Relaxed structures: In2GaSe2S

Biaxial strain was applied to In2GaSe2S in the (100) plane. Positive strain is tensile. Indices refer to the conventional cell of the ordered crystal (Cm). The atoms and the rest of the lattice relaxed, so that the only stress is the imposed one.

In2GaSe2S (Cm), +0.8% biaxial strain in the (100) plane, relaxed in PBE+D3(BJ) (GPAW):
{"group": "Cm", "cell": {"a": 19.708, "b": 3.915, "c": 9.394, "beta": 116.73}, "sites": [["Ga", "2a", 0.1716, 0.5, 0.3254], ["Ga", "2a", 0.2397, 0.5, 0.1566], ["In", "2a", 0.0757, 0, 0.8078], ["In", "2a", 0.3333, 0, 0.6645], ["In", "2a", 0.4113, 0, 0.483], ["In", "2a", 0.4981, 0.5, 0.9908], ["S", "2a", 0.056, 0.5, 0.6204], ["S", "2a", 0.218, 0, 0.9885], ["Se", "2a", 0.0878, 0, 0.301], ["Se", "2a", 0.2367, 0.5, 0.6211], ["Se", "2a", 0.3812, 0.5, 0.2744], ["Se", "2a", 0.406, 0, 0.9782]]}

In2GaSe2S (Cm), +1.6% biaxial strain in the (100) plane, relaxed in PBE+D3(BJ) (GPAW):
{"group": "Cm", "cell": {"a": 19.667, "b": 3.946, "c": 9.469, "beta": 117.05}, "sites": [["Ga", "2a", 0.1712, 0.5, 0.3239], ["Ga", "2a", 0.24, 0.5, 0.1577], ["In", "2a", 0.0756, 0, 0.8092], ["In", "2a", 0.333, 0, 0.6624], ["In", "2a", 0.4116, 0, 0.4831], ["In", "2a", 0.4972, 0.5, 0.9896], ["S", "2a", 0.0569, 0.5, 0.6247], ["S", "2a", 0.2184, 0, 0.9919], ["Se", "2a", 0.0875, 0, 0.2986], ["Se", "2a", 0.2366, 0.5, 0.6181], ["Se", "2a", 0.3822, 0.5, 0.277], ["Se", "2a", 0.4051, 0, 0.9751]]}

In2GaSe2S (Cm), +2.4% biaxial strain in the (100) plane, relaxed in PBE+D3(BJ) (GPAW):
{"group": "Cm", "cell": {"a": 19.629, "b": 3.977, "c": 9.543, "beta": 117.4}, "sites": [["Ga", "2a", 0.1709, 0.5, 0.3224], ["Ga", "2a", 0.2402, 0.5, 0.1589], ["In", "2a", 0.0755, 0, 0.8107], ["In", "2a", 0.3328, 0, 0.6603], ["In", "2a", 0.4118, 0, 0.4834], ["In", "2a", 0.4964, 0.5, 0.9882], ["S", "2a", 0.0579, 0.5, 0.6291], ["S", "2a", 0.2189, 0, 0.9954], ["Se", "2a", 0.0873, 0, 0.2962], ["Se", "2a", 0.2364, 0.5, 0.6151], ["Se", "2a", 0.3831, 0.5, 0.2798], ["Se", "2a", 0.4043, 0, 0.972]]}

In2GaSe2S (Cm), +2.4% biaxial strain in the (100) plane, other dimensions held, relaxed in PBE+D3(BJ) (GPAW):
{"group": "Cm", "cell": {"a": 19.853, "b": 3.977, "c": 9.543, "beta": 116.98}, "sites": [["Ga", "2a", 0.1714, 0.5, 0.3229], ["Ga", "2a", 0.2397, 0.5, 0.1579], ["In", "2a", 0.0756, 0, 0.8107], ["In", "2a", 0.3332, 0, 0.6617], ["In", "2a", 0.4115, 0, 0.4835], ["In", "2a", 0.4975, 0.5, 0.9899], ["S", "2a", 0.056, 0.5, 0.6273], ["S", "2a", 0.2176, 0, 0.9935], ["Se", "2a", 0.0885, 0, 0.297], ["Se", "2a", 0.2374, 0.5, 0.6155], ["Se", "2a", 0.3811, 0.5, 0.2787], ["Se", "2a", 0.4059, 0, 0.9729]]}
